Computed properties of Fe3WSb4 (P2/m)

This crystal was built from Cr3WSb4 (P2/m; itself made from CrSb by substitution) by replacing Cr by Fe.

PBEsol: plane-wave DFT (VASP), gave the structure
MACE-MPA-0: machine-learned potential, relaxed for itself
SCAN: meta-GGA DFT (VASP), at the PBEsol geometry

Computing times, on virtual CPUs of a shared server
Method | k-points | One run
PBEsol (VASP) | 7×10×6 | 5.1 min on 16 CPUs
SCAN (VASP) | 7×10×6 | 20 min on 16 CPUs
MACE-MPA-0 | n/a | under 1 s on 1 CPU
One run is the wall time to compute the 8-atom cell from scratch, at fixed geometry with those k-points, plus any analysis of its bands, orbitals and charges, which differs between methods.

The density of states is a broadened average over interpolated bands, and can be 20% or more from the value at the Fermi level itself. The spins were started parallel, and another order may lie lower.

The crystal is monoclinic, P2/m (No. 10), with a = 4.990 Å, b = 3.975 Å, c = 7.195 Å, β = 90.6°. Its sites are Fe 1a (0, 0, 0), 1d (1/2, 0, 0), 1h (1/2, 1/2, 1/2); Sb 2n (0.745, 1/2, 0.161), 2m (0.277, 0, 0.317); W 1f (0, 1/2, 1/2).

Formation energy (eV/atom): PBEsol gives 0.135, MACE-MPA-0 gives 0.220
Spin moment per atom (μB): PBEsol gives 0.37, SCAN gives 0.46
Volume per atom (Å³): PBEsol gives 17.84, MACE-MPA-0 gives 18.66
Bulk modulus (GPa): MACE-MPA-0 gives 104
Density of states at E_F (states/eV per atom): PBEsol gives 0.80, SCAN gives 0.55

It has no band gap in PBEsol, and the states at the Fermi level are mainly Fe d. Local-orbital PBEsol in the program CP2K has no result, as it didn't converge within the allowed steps.

At 0 K, MACE-MPA-0 finds a vibration that is very soft or unstable. In PBEsol it is unstable against its elements.